Relaxed structures: Sr4HfPbO8

Shear strain was applied to Sr4HfPbO8 between [001] and [010]. The strain is the decrease of the right angle between them, in hundredths of a radian. Indices refer to the conventional cell of the ordered crystal (P2/m). Only the atoms relaxed in the strained cells.

Sr4HfPbO8 (P2/m), relaxed in r2SCAN (our DFT code):
{"group": "P2/m", "cell": {"a": 6.111, "b": 3.419, "c": 10.215, "beta": 90.5}, "sites": [["Hf", "1h", 0.5, 0.5, 0.5], ["O", "2m", 0.2273, 0, 0.9505], ["O", "2m", 0.2901, 0, 0.4529], ["O", "2n", 0.133, 0.5, 0.1935], ["O", "2n", 0.3689, 0.5, 0.6842], ["Pb", "1b", 0, 0.5, 0], ["Sr", "2m", 0.0721, 0, 0.6784], ["Sr", "2m", 0.4311, 0, 0.1822]]}

Sr4HfPbO8 (P2/m), relaxed in MS-B86bl (VASP):
{"group": "P2/m", "cell": {"a": 6.177, "b": 3.448, "c": 10.331, "beta": 90.39}, "sites": [["Hf", "1h", 0.5, 0.5, 0.5], ["O", "2m", 0.2289, 0, 0.9508], ["O", "2m", 0.2921, 0, 0.4538], ["O", "2n", 0.1318, 0.5, 0.1944], ["O", "2n", 0.371, 0.5, 0.6824], ["Pb", "1b", 0, 0.5, 0], ["Sr", "2m", 0.0742, 0, 0.6778], ["Sr", "2m", 0.4293, 0, 0.1832]]}

Sr4HfPbO8 (P2/m), relaxed in r2SCAN+SOC (our DFT code):
{"group": "P2/m", "cell": {"a": 6.111, "b": 3.419, "c": 10.207, "beta": 90.53}, "sites": [["Hf", "1h", 0.5, 0.5, 0.5], ["O", "2m", 0.2273, 0, 0.9503], ["O", "2m", 0.2901, 0, 0.4528], ["O", "2n", 0.1328, 0.5, 0.1934], ["O", "2n", 0.3692, 0.5, 0.6841], ["Pb", "1b", 0, 0.5, 0], ["Sr", "2m", 0.0723, 0, 0.6785], ["Sr", "2m", 0.4308, 0, 0.1821]]}

Sr4HfPbO8 (P2/m), relaxed in HISS+SOC (our DFT code):
{"group": "P2/m", "cell": {"a": 6.065, "b": 3.397, "c": 10.18, "beta": 90.55}, "sites": [["Hf", "1h", 0.5, 0.5, 0.5], ["O", "2m", 0.2235, 0, 0.9515], ["O", "2m", 0.2894, 0, 0.4532], ["O", "2n", 0.132, 0.5, 0.1897], ["O", "2n", 0.3688, 0.5, 0.6842], ["Pb", "1b", 0, 0.5, 0], ["Sr", "2m", 0.0707, 0, 0.6796], ["Sr", "2m", 0.4325, 0, 0.1808]]}

Sr4HfPbO8 (P2/m), relaxed in LDA (SIESTA):
{"group": "P2/m", "cell": {"a": 6.055, "b": 3.396, "c": 9.98, "beta": 90.66}, "sites": [["Hf", "1h", 0.5, 0.5, 0.5], ["O", "2m", 0.2303, 0, 0.9484], ["O", "2m", 0.2921, 0, 0.452], ["O", "2n", 0.1357, 0.5, 0.1996], ["O", "2n", 0.3676, 0.5, 0.6858], ["Pb", "1b", 0, 0.5, 0], ["Sr", "2m", 0.0737, 0, 0.6776], ["Sr", "2m", 0.4288, 0, 0.1835]]}

Sr4HfPbO8 (P2/m), +2.25% shear strain between [001] and [010], relaxed in r2SCAN (our DFT code):
{"group": "P-1", "cell": {"a": 3.419, "b": 6.111, "c": 10.215, "alpha": 89.5, "beta": 88.71, "gamma": 89.99}, "sites": [["Hf", "1h", 0.5, 0.5, 0.5], ["O", "2i", 0.0009, 0.7726, 0.9505], ["O", "2i", 0.0024, 0.7099, 0.4529], ["O", "2i", 0.4966, 0.631, 0.6842], ["O", "2i", 0.4977, 0.1329, 0.8065], ["Pb", "1d", 0.5, 0, 0], ["Sr", "2i", 0.0009, 0.9279, 0.6784], ["Sr", "2i", 0.0068, 0.5689, 0.1821]]}

Sr4HfPbO8 (P2/m), +2.25% shear strain between [001] and [010], relaxed in PBEsol (our DFT code):
{"group": "P-1", "cell": {"a": 3.406, "b": 6.076, "c": 10.15, "alpha": 89.51, "beta": 88.71, "gamma": 89.99}, "sites": [["Hf", "1h", 0.5, 0.5, 0.5], ["O", "2i", 0.0009, 0.7706, 0.9503], ["O", "2i", 0.0024, 0.7107, 0.4531], ["O", "2i", 0.4966, 0.6315, 0.6852], ["O", "2i", 0.4974, 0.1336, 0.8043], ["Pb", "1d", 0.5, 0, 0], ["Sr", "2i", 0.0007, 0.9273, 0.6779], ["Sr", "2i", 0.0068, 0.5695, 0.1826]]}

Sr4HfPbO8 (P2/m), +2.25% shear strain between [001] and [010], relaxed in r2SCAN+SOC (our DFT code):
{"group": "P-1", "cell": {"a": 3.419, "b": 6.111, "c": 10.208, "alpha": 89.47, "beta": 88.71, "gamma": 89.99}, "sites": [["Hf", "1h", 0.5, 0.5, 0.5], ["O", "2i", 0.0008, 0.7727, 0.9503], ["O", "2i", 0.0024, 0.7099, 0.4528], ["O", "2i", 0.4966, 0.6308, 0.6842], ["O", "2i", 0.4977, 0.1327, 0.8066], ["Pb", "1d", 0.5, 0, 0], ["Sr", "2i", 0.0009, 0.9277, 0.6785], ["Sr", "2i", 0.0068, 0.5691, 0.182]]}

Sr4HfPbO8 (P2/m), +2.25% shear strain between [001] and [010], relaxed in HSE06 (our DFT code):
{"group": "P-1", "cell": {"a": 3.411, "b": 6.088, "c": 10.234, "alpha": 89.55, "beta": 88.71, "gamma": 89.99}, "sites": [["Hf", "1h", 0.5, 0.5, 0.5], ["O", "2i", 0.0008, 0.7741, 0.9516], ["O", "2i", 0.0024, 0.7108, 0.4536], ["O", "2i", 0.4966, 0.631, 0.6841], ["O", "2i", 0.4985, 0.1324, 0.8084], ["Pb", "1d", 0.5, 0, 0], ["Sr", "2i", 0.001, 0.9285, 0.6789], ["Sr", "2i", 0.0062, 0.5682, 0.1815]]}

Sr4HfPbO8 (P2/m), +2.25% shear strain between [001] and [010], relaxed in HISS+SOC (our DFT code):
{"group": "P-1", "cell": {"a": 3.397, "b": 6.065, "c": 10.181, "alpha": 89.45, "beta": 88.71, "gamma": 89.99}, "sites": [["Hf", "1h", 0.5, 0.5, 0.5], ["O", "2i", 0.0009, 0.7764, 0.9515], ["O", "2i", 0.0024, 0.7106, 0.4532], ["O", "2i", 0.4969, 0.6312, 0.6842], ["O", "2i", 0.4987, 0.132, 0.8103], ["Pb", "1d", 0.5, 0, 0], ["Sr", "2i", 0.0013, 0.9293, 0.6795], ["Sr", "2i", 0.0062, 0.5675, 0.1807]]}

Sr4HfPbO8 (P2/m), +2.25% shear strain between [001] and [010], relaxed in LDA (SIESTA):
{"group": "P-1", "cell": {"a": 3.397, "b": 6.056, "c": 9.981, "alpha": 89.35, "beta": 88.71, "gamma": 89.99}, "sites": [["Hf", "1h", 0.5, 0.5, 0.5], ["O", "2i", 0.0012, 0.7697, 0.9485], ["O", "2i", 0.0024, 0.7079, 0.452], ["O", "2i", 0.4964, 0.1356, 0.8005], ["O", "2i", 0.4969, 0.6323, 0.6858], ["Pb", "1d", 0.5, 0, 0], ["Sr", "2i", 0.0005, 0.9263, 0.6775], ["Sr", "2i", 0.0073, 0.5712, 0.1835]]}

Sr4HfPbO8 (P2/m), +4.5% shear strain between [001] and [010], relaxed in r2SCAN (our DFT code):
{"group": "P-1", "cell": {"a": 3.42, "b": 6.111, "c": 10.217, "alpha": 89.5, "beta": 87.42, "gamma": 89.98}, "sites": [["Hf", "1h", 0.5, 0.5, 0.5], ["O", "2i", 0.0018, 0.7724, 0.9505], ["O", "2i", 0.0048, 0.71, 0.4529], ["O", "2i", 0.4932, 0.6309, 0.6842], ["O", "2i", 0.4955, 0.1328, 0.8065], ["Pb", "1d", 0.5, 0, 0], ["Sr", "2i", 0.0019, 0.928, 0.6782], ["Sr", "2i", 0.0136, 0.5688, 0.1819]]}

Sr4HfPbO8 (P2/m), +4.5% shear strain between [001] and [010], relaxed in PBEsol (our DFT code):
{"group": "P-1", "cell": {"a": 3.406, "b": 6.076, "c": 10.152, "alpha": 89.51, "beta": 87.42, "gamma": 89.98}, "sites": [["Hf", "1h", 0.5, 0.5, 0.5], ["O", "2i", 0.0018, 0.7704, 0.9504], ["O", "2i", 0.0049, 0.7108, 0.4531], ["O", "2i", 0.4932, 0.6314, 0.6853], ["O", "2i", 0.4948, 0.1335, 0.8044], ["Pb", "1d", 0.5, 0, 0], ["Sr", "2i", 0.0014, 0.9273, 0.6778], ["Sr", "2i", 0.0137, 0.5695, 0.1824]]}

Sr4HfPbO8 (P2/m), +4.5% shear strain between [001] and [010], relaxed in r2SCAN+SOC (our DFT code):
{"group": "P-1", "cell": {"a": 3.419, "b": 6.111, "c": 10.209, "alpha": 89.47, "beta": 87.42, "gamma": 89.98}, "sites": [["Hf", "1h", 0.5, 0.5, 0.5], ["O", "2i", 0.0017, 0.7725, 0.9504], ["O", "2i", 0.0048, 0.71, 0.4528], ["O", "2i", 0.4931, 0.6307, 0.6842], ["O", "2i", 0.4954, 0.1326, 0.8066], ["Pb", "1d", 0.5, 0, 0], ["Sr", "2i", 0.0018, 0.9277, 0.6783], ["Sr", "2i", 0.0137, 0.5691, 0.1818]]}

Sr4HfPbO8 (P2/m), +4.5% shear strain between [001] and [010], relaxed in HSE06 (our DFT code):
{"group": "P-1", "cell": {"a": 3.412, "b": 6.088, "c": 10.236, "alpha": 89.55, "beta": 87.42, "gamma": 89.98}, "sites": [["Hf", "1h", 0.5, 0.5, 0.5], ["O", "2i", 0.0017, 0.7739, 0.9516], ["O", "2i", 0.0047, 0.7109, 0.4537], ["O", "2i", 0.4931, 0.6309, 0.6841], ["O", "2i", 0.4971, 0.1322, 0.8084], ["Pb", "1d", 0.5, 0, 0], ["Sr", "2i", 0.002, 0.9286, 0.6787], ["Sr", "2i", 0.0124, 0.5681, 0.1813]]}

Sr4HfPbO8 (P2/m), +4.5% shear strain between [001] and [010], relaxed in HISS+SOC (our DFT code):
{"group": "P-1", "cell": {"a": 3.398, "b": 6.065, "c": 10.183, "alpha": 89.45, "beta": 87.42, "gamma": 89.98}, "sites": [["Hf", "1h", 0.5, 0.5, 0.5], ["O", "2i", 0.0019, 0.7763, 0.9515], ["O", "2i", 0.0049, 0.7107, 0.4533], ["O", "2i", 0.4937, 0.6311, 0.6842], ["O", "2i", 0.4973, 0.1319, 0.8103], ["Pb", "1d", 0.5, 0, 0], ["Sr", "2i", 0.0026, 0.9294, 0.6794], ["Sr", "2i", 0.0124, 0.5674, 0.1805]]}

Sr4HfPbO8 (P2/m), +4.5% shear strain between [001] and [010], relaxed in LDA (SIESTA):
{"group": "P-1", "cell": {"a": 3.397, "b": 6.056, "c": 9.983, "alpha": 89.35, "beta": 87.42, "gamma": 89.97}, "sites": [["Hf", "1h", 0.5, 0.5, 0.5], ["O", "2i", 0.0024, 0.7695, 0.9485], ["O", "2i", 0.0048, 0.708, 0.452], ["O", "2i", 0.4928, 0.1355, 0.8005], ["O", "2i", 0.4937, 0.6322, 0.6858], ["Pb", "1d", 0.5, 0, 0], ["Sr", "2i", 0.001, 0.9263, 0.6774], ["Sr", "2i", 0.0147, 0.5711, 0.1833]]}

Sr4HfPbO8 (P2/m), +6.75% shear strain between [001] and [010], relaxed in r2SCAN (our DFT code):
{"group": "P-1", "cell": {"a": 3.421, "b": 6.111, "c": 10.22, "alpha": 89.5, "beta": 86.13, "gamma": 89.97}, "sites": [["Hf", "1h", 0.5, 0.5, 0.5], ["O", "2i", 0.0027, 0.7721, 0.9506], ["O", "2i", 0.0072, 0.7101, 0.453], ["O", "2i", 0.4897, 0.6307, 0.6842], ["O", "2i", 0.4933, 0.1325, 0.8066], ["Pb", "1d", 0.5, 0, 0], ["Sr", "2i", 0.0029, 0.9281, 0.678], ["Sr", "2i", 0.0204, 0.5687, 0.1816]]}

Sr4HfPbO8 (P2/m), +6.75% shear strain between [001] and [010], relaxed in PBEsol (our DFT code):
{"group": "P-1", "cell": {"a": 3.407, "b": 6.076, "c": 10.155, "alpha": 89.51, "beta": 86.13, "gamma": 89.97}, "sites": [["Hf", "1h", 0.5, 0.5, 0.5], ["O", "2i", 0.0027, 0.7701, 0.9505], ["O", "2i", 0.0073, 0.7109, 0.4532], ["O", "2i", 0.4897, 0.6313, 0.6853], ["O", "2i", 0.4923, 0.1332, 0.8044], ["Pb", "1d", 0.5, 0, 0], ["Sr", "2i", 0.0022, 0.9274, 0.6775], ["Sr", "2i", 0.0206, 0.5693, 0.1821]]}

Sr4HfPbO8 (P2/m), +6.75% shear strain between [001] and [010], relaxed in MS-B86bl (VASP):
{"group": "P-1", "cell": {"a": 3.45, "b": 6.178, "c": 10.337, "alpha": 89.62, "beta": 86.13, "gamma": 89.97}, "sites": [["Hf", "1h", 0.5, 0.5, 0.5], ["O", "2i", 0.0015, 0.7705, 0.9509], ["O", "2i", 0.0066, 0.7081, 0.454], ["O", "2i", 0.4881, 0.6286, 0.6825], ["O", "2i", 0.4941, 0.1313, 0.8057], ["Pb", "1d", 0.5, 0, 0], ["Sr", "2i", 0.002, 0.9259, 0.6774], ["Sr", "2i", 0.0201, 0.5705, 0.1826]]}

Sr4HfPbO8 (P2/m), +6.75% shear strain between [001] and [010], relaxed in r2SCAN+SOC (our DFT code):
{"group": "P-1", "cell": {"a": 3.421, "b": 6.111, "c": 10.213, "alpha": 89.47, "beta": 86.13, "gamma": 89.97}, "sites": [["Hf", "1h", 0.5, 0.5, 0.5], ["O", "2i", 0.0024, 0.7722, 0.9504], ["O", "2i", 0.0072, 0.7101, 0.4529], ["O", "2i", 0.4896, 0.6305, 0.6842], ["O", "2i", 0.4932, 0.1323, 0.8066], ["Pb", "1d", 0.5, 0, 0], ["Sr", "2i", 0.0028, 0.9278, 0.6781], ["Sr", "2i", 0.0207, 0.569, 0.1815]]}

Sr4HfPbO8 (P2/m), +6.75% shear strain between [001] and [010], relaxed in HSE06 (our DFT code):
{"group": "P-1", "cell": {"a": 3.413, "b": 6.088, "c": 10.239, "alpha": 89.55, "beta": 86.13, "gamma": 89.97}, "sites": [["Hf", "1h", 0.5, 0.5, 0.5], ["O", "2i", 0.0026, 0.7737, 0.9516], ["O", "2i", 0.0071, 0.711, 0.4537], ["O", "2i", 0.4896, 0.6308, 0.6842], ["O", "2i", 0.4957, 0.132, 0.8085], ["Pb", "1d", 0.5, 0, 0], ["Sr", "2i", 0.0031, 0.9287, 0.6784], ["Sr", "2i", 0.0186, 0.568, 0.181]]}

Sr4HfPbO8 (P2/m), +6.75% shear strain between [001] and [010], relaxed in HISS+SOC (our DFT code):
{"group": "P-1", "cell": {"a": 3.399, "b": 6.065, "c": 10.186, "alpha": 89.45, "beta": 86.13, "gamma": 89.97}, "sites": [["Hf", "1h", 0.5, 0.5, 0.5], ["O", "2i", 0.0029, 0.776, 0.9516], ["O", "2i", 0.0073, 0.7109, 0.4533], ["O", "2i", 0.4904, 0.6309, 0.6842], ["O", "2i", 0.4961, 0.1317, 0.8104], ["Pb", "1d", 0.5, 0, 0], ["Sr", "2i", 0.004, 0.9295, 0.6791], ["Sr", "2i", 0.0186, 0.5672, 0.1801]]}

Sr4HfPbO8 (P2/m), +6.75% shear strain between [001] and [010], relaxed in LDA (SIESTA):
{"group": "P-1", "cell": {"a": 3.398, "b": 6.056, "c": 9.986, "alpha": 89.35, "beta": 86.13, "gamma": 89.96}, "sites": [["Hf", "1h", 0.5, 0.5, 0.5], ["O", "2i", 0.0035, 0.7691, 0.9485], ["O", "2i", 0.0072, 0.708, 0.452], ["O", "2i", 0.4891, 0.1353, 0.8005], ["O", "2i", 0.4904, 0.6321, 0.6858], ["Pb", "1d", 0.5, 0, 0], ["Sr", "2i", 0.0014, 0.9265, 0.6772], ["Sr", "2i", 0.0222, 0.571, 0.183]]}
